Relaxed structures: SrRh2Zn

The outermost plane of Rh on both faces of a (11-20) film of SrRh2Zn was replaced by Co, Ru or Ir. The film has 20 atoms in its cell. They relaxed, at the in-plane lattice that an earlier step gave it.

A (11-20) film of SrRh2Zn, about 11 Å thick (on the ordered crystal's own axes), relaxed in PBEsol:
20
Lattice="7.2757 -0.0004 0 -2.0025 5.4538 0 0 0 21.7599" pbc="T T F"
Zn -1.001 2.727 6.42
Rh 4.683 0.715 6.614
Sr 2.637 2.727 6.605
Rh 0.59 4.739 6.614
Sr 0 0 8.631
Zn 3.638 0 8.74
Rh 5.248 2.021 8.666
Rh 0.025 3.432 8.666
Rh 4.679 0.787 10.88
Zn -1.001 2.727 10.88
Sr 2.637 2.727 10.88
Rh 0.595 4.666 10.88
Zn 3.638 0 13.02
Sr 0 0 13.129
Rh 5.248 2.021 13.094
Rh 0.025 3.432 13.094
Rh 4.683 0.715 15.146
Rh 0.59 4.739 15.146
Sr 2.637 2.727 15.155
Zn -1.001 2.727 15.34

A (11-20) film of SrRh2Zn, about 11 Å thick (on the ordered crystal's own axes), relaxed in r2SCAN:
20
Lattice="7.2757 -0.0004 0 -2.0025 5.4538 0 0 0 21.7599" pbc="T T F"
Zn -1.001 2.727 6.392
Sr 2.637 2.727 6.532
Rh 4.692 0.717 6.576
Rh 0.581 4.736 6.576
Sr 0 0 8.61
Zn 3.638 0 8.71
Rh 5.248 2.019 8.653
Rh 0.025 3.434 8.653
Rh 4.672 0.781 10.88
Zn -1.001 2.727 10.88
Sr 2.637 2.727 10.88
Rh 0.601 4.673 10.88
Zn 3.638 0 13.05
Sr 0 0 13.15
Rh 5.248 2.019 13.106
Rh 0.025 3.434 13.106
Rh 4.692 0.717 15.184
Sr 2.637 2.727 15.228
Rh 0.581 4.736 15.184
Zn -1.001 2.727 15.368

A (11-20) film of SrRh2Zn, about 11 Å thick (on the ordered crystal's own axes), with Co for the outermost Rh, spin-polarized, relaxed in PBEsol:
20
Lattice="7.2757 -0.0004 0 -2.0025 5.4538 0 0 0 21.9199" pbc="T T F"
Zn -1.001 2.727 6.591
Co 4.582 0.622 6.794
Sr 2.637 2.727 6.799
Co 0.692 4.831 6.794
Rh 5.18 1.987 8.69
Rh 0.093 3.467 8.69
Sr 0 0 8.849
Zn 3.638 0 8.881
Rh 4.739 0.776 10.96
Zn -1.001 2.727 10.96
Sr 2.637 2.727 10.96
Rh 0.535 4.678 10.96
Zn 3.638 0 13.039
Sr 0 0 13.071
Rh 5.18 1.987 13.23
Rh 0.093 3.467 13.23
Co 4.582 0.622 15.126
Sr 2.637 2.727 15.121
Co 0.692 4.831 15.126
Zn -1.001 2.727 15.329

A (11-20) film of SrRh2Zn, about 11 Å thick (on the ordered crystal's own axes), with Co for the outermost Rh, spin-polarized, relaxed in r2SCAN:
20
Lattice="7.2757 -0.0004 0 -2.0025 5.4538 0 0 0 21.9199" pbc="T T F"
Zn -1.001 2.727 6.592
Co 4.623 0.635 6.717
Sr 2.637 2.727 6.745
Co 0.65 4.818 6.717
Rh 5.171 1.981 8.677
Rh 0.102 3.472 8.677
Zn 3.638 0 8.843
Sr 0 0 8.886
Rh 4.727 0.78 10.96
Zn -1.001 2.727 10.96
Sr 2.637 2.727 10.96
Rh 0.546 4.673 10.96
Sr 0 0 13.034
Zn 3.638 0 13.077
Rh 5.171 1.981 13.243
Rh 0.102 3.472 13.243
Co 4.623 0.635 15.203
Sr 2.637 2.727 15.175
Co 0.65 4.818 15.203
Zn -1.001 2.727 15.328

A (11-20) film of SrRh2Zn, about 11 Å thick (on the ordered crystal's own axes), with Ru for the outermost Rh, relaxed in PBEsol:
20
Lattice="7.2757 -0.0004 0 -2.0025 5.4538 0 0 0 21.9199" pbc="T T F"
Zn -1.001 2.727 6.448
Sr 2.637 2.727 6.634
Ru 4.641 0.599 6.75
Ru 0.632 4.855 6.75
Rh 5.236 2.004 8.67
Rh 0.037 3.45 8.67
Sr 0 0 8.787
Zn 3.638 0 8.922
Rh 4.759 0.795 10.96
Zn -1.001 2.727 10.96
Sr 2.637 2.727 10.96
Rh 0.514 4.658 10.96
Zn 3.638 0 12.998
Sr 0 0 13.133
Rh 5.236 2.004 13.249
Rh 0.037 3.45 13.249
Ru 4.641 0.599 15.169
Ru 0.632 4.855 15.169
Sr 2.637 2.727 15.286
Zn -1.001 2.727 15.472

A (11-20) film of SrRh2Zn, about 11 Å thick (on the ordered crystal's own axes), with Ru for the outermost Rh, relaxed in r2SCAN:
20
Lattice="7.2757 -0.0004 0 -2.0025 5.4538 0 0 0 21.9199" pbc="T T F"
Zn -1.001 2.727 6.408
Sr 2.637 2.727 6.541
Ru 4.64 0.606 6.718
Ru 0.633 4.848 6.718
Rh 5.233 2.005 8.646
Rh 0.04 3.448 8.646
Sr 0 0 8.765
Zn 3.638 0 8.905
Rh 4.754 0.8 10.96
Zn -1.001 2.727 10.96
Sr 2.637 2.727 10.96
Rh 0.519 4.653 10.96
Zn 3.638 0 13.015
Sr 0 0 13.155
Rh 5.233 2.005 13.273
Rh 0.04 3.448 13.273
Ru 4.64 0.606 15.202
Ru 0.633 4.848 15.202
Sr 2.637 2.727 15.379
Zn -1.001 2.727 15.512

A (11-20) film of SrRh2Zn, about 11 Å thick (on the ordered crystal's own axes), with Ir for the outermost Rh, relaxed in PBEsol:
20
Lattice="7.2757 -0.0004 0 -2.0025 5.4538 0 0 0 21.9199" pbc="T T F"
Zn -1.001 2.727 6.436
Sr 2.637 2.727 6.536
Ir 4.651 0.698 6.713
Ir 0.622 4.756 6.713
Sr 0 0 8.681
Rh 5.255 2.018 8.709
Rh 0.019 3.436 8.709
Zn 3.638 0 8.877
Rh 4.711 0.812 10.96
Zn -1.001 2.727 10.96
Sr 2.637 2.727 10.96
Rh 0.563 4.641 10.96
Zn 3.638 0 13.043
Sr 0 0 13.238
Rh 5.255 2.018 13.211
Rh 0.019 3.436 13.211
Ir 4.651 0.698 15.207
Ir 0.622 4.756 15.207
Sr 2.637 2.727 15.384
Zn -1.001 2.727 15.484

A (11-20) film of SrRh2Zn, about 11 Å thick (on the ordered crystal's own axes), with Ir for the outermost Rh, relaxed in r2SCAN:
20
Lattice="7.2757 -0.0004 0 -2.0025 5.4538 0 0 0 21.9199" pbc="T T F"
Zn -1.001 2.727 6.403
Sr 2.637 2.727 6.437
Ir 4.655 0.699 6.682
Ir 0.619 4.755 6.682
Sr 0 0 8.658
Rh 5.254 2.016 8.691
Rh 0.019 3.438 8.691
Zn 3.638 0 8.858
Rh 4.709 0.813 10.96
Zn -1.001 2.727 10.96
Sr 2.637 2.727 10.96
Rh 0.564 4.64 10.96
Zn 3.638 0 13.062
Rh 5.254 2.016 13.229
Rh 0.019 3.438 13.229
Sr 0 0 13.262
Ir 4.655 0.699 15.238
Ir 0.619 4.755 15.238
Zn -1.001 2.727 15.517
Sr 2.637 2.727 15.483
